Relaxed structures: La3Te2S

In La3Te2S, one Te atom in 8 was replaced by P or Br. All runs used one cell of 24 atoms, in which the atoms and the lattice relaxed.

La3Te2S (P-3m1), relaxed in HSE06:
{"group": "P-3m1", "cell": {"a": 4.367, "c": 11.127}, "sites": [["La", "1a", 0, 0, 0], ["La", "2d", "1/3", "2/3", 0.3625], ["S", "1b", 0, 0, 0.5], ["Te", "2d", "1/3", "2/3", 0.8206]]}

La3Te2S (P-3m1), relaxed in HISS:
{"group": "P-3m1", "cell": {"a": 4.375, "c": 11.124}, "sites": [["La", "1a", 0, 0, 0], ["La", "2d", "1/3", "2/3", 0.3623], ["S", "1b", 0, 0, 0.5], ["Te", "2d", "1/3", "2/3", 0.8207]]}

P substituting for Te in La3Te2S (P-3m1), 1 in 8, relaxed in r2SCAN:
{"group": "P3m1", "cell": {"a": 8.824, "c": 10.917}, "sites": [["La", "1a", 0, 0, 0.3617], ["La", "1b", "1/3", "2/3", 0.6395], ["La", "1c", "2/3", "1/3", 0.9996], ["La", "3d", 0.0057, 0.5029, 0.3627], ["La", "3d", 0.1539, 0.3078, 0.9862], ["La", "3d", 0.311, 0.1555, 0.651], ["P", "1a", 0, 0, 0.8208], ["S", "1c", "2/3", "1/3", 0.5047], ["S", "3d", 0.1662, 0.3325, 0.5015], ["Te", "1b", "1/3", "2/3", 0.1653], ["Te", "3d", 0.0006, 0.5003, 0.8219], ["Te", "3d", 0.3345, 0.1672, 0.1796]]}

P substituting for Te in La3Te2S (P-3m1), 1 in 8, relaxed in PBEsol:
{"group": "P3m1", "cell": {"a": 8.676, "c": 10.768}, "sites": [["La", "1a", 0, 0, 0.3616], ["La", "1b", "1/3", "2/3", 0.64], ["La", "1c", "2/3", "1/3", 0.9998], ["La", "3d", 0.0038, 0.5019, 0.3626], ["La", "3d", 0.1548, 0.3097, 0.987], ["La", "3d", 0.3135, 0.1568, 0.65], ["P", "1a", 0, 0, 0.8202], ["S", "1c", "2/3", "1/3", 0.5059], ["S", "3d", 0.1664, 0.3328, 0.5013], ["Te", "1b", "1/3", "2/3", 0.1661], ["Te", "3d", 0.0004, 0.5002, 0.8217], ["Te", "3d", 0.3341, 0.167, 0.1796]]}

P substituting for Te in La3Te2S (P-3m1), 1 in 8, relaxed in HSE06:
{"group": "P3m1", "cell": {"a": 8.774, "c": 10.866}, "sites": [["La", "1a", 0, 0, 0.3618], ["La", "1b", "1/3", "2/3", 0.6392], ["La", "1c", "2/3", "1/3", 0.9994], ["La", "3d", 0.0068, 0.5034, 0.3633], ["La", "3d", 0.153, 0.306, 0.9853], ["La", "3d", 0.3101, 0.155, 0.6514], ["P", "1a", 0, 0, 0.8198], ["S", "1c", "2/3", "1/3", 0.5043], ["S", "3d", 0.1661, 0.3323, 0.5017], ["Te", "1b", "1/3", "2/3", 0.1647], ["Te", "3d", 0.0008, 0.5004, 0.8221], ["Te", "3d", 0.3349, 0.1674, 0.1799]]}

Br substituting for Te in La3Te2S (P-3m1), 1 in 8, relaxed in r2SCAN:
{"group": "P3m1", "cell": {"a": 8.732, "c": 11.19}, "sites": [["Br", "1a", 0, 0, 0.817], ["La", "1a", 0, 0, 0.3627], ["La", "1b", "1/3", "2/3", 0.638], ["La", "1c", "2/3", "1/3", 0.9994], ["La", "3d", 0.0003, 0.5001, 0.3623], ["La", "3d", 0.1652, 0.3304, 0.9998], ["La", "3d", 0.3366, 0.1683, 0.638], ["S", "1c", "2/3", "1/3", 0.5007], ["S", "3d", 0.1662, 0.3325, 0.5014], ["Te", "1b", "1/3", "2/3", 0.1761], ["Te", "3d", 0.001, 0.5005, 0.8211], ["Te", "3d", 0.3333, 0.1667, 0.1794]]}

Br substituting for Te in La3Te2S (P-3m1), 1 in 8, relaxed in PBEsol:
{"group": "P3m1", "cell": {"a": 8.572, "c": 11.057}, "sites": [["Br", "1a", 0, 0, 0.8163], ["La", "1a", 0, 0, 0.3623], ["La", "1b", "1/3", "2/3", 0.6387], ["La", "1c", "2/3", "1/3", 0.9998], ["La", "3d", 0.0008, 0.5004, 0.3619], ["La", "3d", 0.1634, 0.3268, 0.9984], ["La", "3d", 0.3333, 0.1667, 0.6397], ["S", "1c", "2/3", "1/3", 0.5022], ["S", "3d", 0.1665, 0.3329, 0.5011], ["Te", "1b", "1/3", "2/3", 0.1744], ["Te", "3d", 0.0009, 0.5004, 0.8209], ["Te", "3d", 0.3335, 0.1668, 0.18]]}

Br substituting for Te in La3Te2S (P-3m1), 1 in 8, relaxed in HSE06:
{"group": "P3m1", "cell": {"a": 8.648, "c": 11.228}, "sites": [["Br", "1a", 0, 0, 0.8156], ["La", "1a", 0, 0, 0.3631], ["La", "1b", "1/3", "2/3", 0.637], ["La", "1c", "2/3", "1/3", 0.999], ["La", "3d", 0.1658, 0.3317, 0.0006], ["La", "3d", 0.3396, 0.1698, 0.6368], ["La", "3d", 0.5002, 0.0005, 0.363], ["S", "1c", "2/3", "1/3", 0.4995], ["S", "3d", 0.166, 0.3319, 0.5015], ["Te", "1b", "1/3", "2/3", 0.1778], ["Te", "3d", 0.0015, 0.5008, 0.8206], ["Te", "3d", 0.3336, 0.1668, 0.18]]}

Br substituting for Te in La3Te2S (P-3m1), 1 in 8, relaxed in HISS:
{"group": "P3m1", "cell": {"a": 8.665, "c": 11.22}, "sites": [["Br", "1a", 0, 0, 0.8151], ["La", "1a", 0, 0, 0.3629], ["La", "1b", "1/3", "2/3", 0.6372], ["La", "1c", "2/3", "1/3", 0.9991], ["La", "3d", 0.1654, 0.3308, 0.0005], ["La", "3d", 0.3396, 0.1698, 0.6371], ["La", "3d", 0.5001, 0.0002, 0.3629], ["S", "1c", "2/3", "1/3", 0.4994], ["S", "3d", 0.1659, 0.3318, 0.5016], ["Te", "1b", "1/3", "2/3", 0.1773], ["Te", "3d", 0.0016, 0.5008, 0.8209], ["Te", "3d", 0.3337, 0.1669, 0.1801]]}
